Relaxed structures: Al2Se3

In Al2Se3, every Se atom was replaced by S or Te. Each began in the structure of Al2Se3, and the atoms and the lattice relaxed within its symmetry.

Al2S3 (I41md), held on the lattice of Al2Se3, relaxed in HSE06 (VASP):
{"group": "I4_1md", "cell": {"a": 7.087, "c": 11.104}, "sites": [["Al", "8b", 0, 0.2287, 0.7496], ["S", "4a", 0, 0, 0.3984], ["S", "8b", 0, 0.2663, 0.9576]]}

Al2S3 (I41md), held on the lattice of Al2Se3, relaxed in PBEsol (VASP):
{"group": "I4_1md", "cell": {"a": 7.04, "c": 10.976}, "sites": [["Al", "8b", 0, 0.2285, 0.7494], ["S", "4a", 0, 0, 0.3944], ["S", "8b", 0, 0.2623, 0.9598]]}

Al2S3 (I41md), held on the lattice of Al2Se3, relaxed in r2SCAN (VASP):
{"group": "I4_1md", "cell": {"a": 7.089, "c": 11.06}, "sites": [["Al", "8b", 0, 0.2282, 0.7494], ["S", "4a", 0, 0, 0.3979], ["S", "8b", 0, 0.2655, 0.958]]}
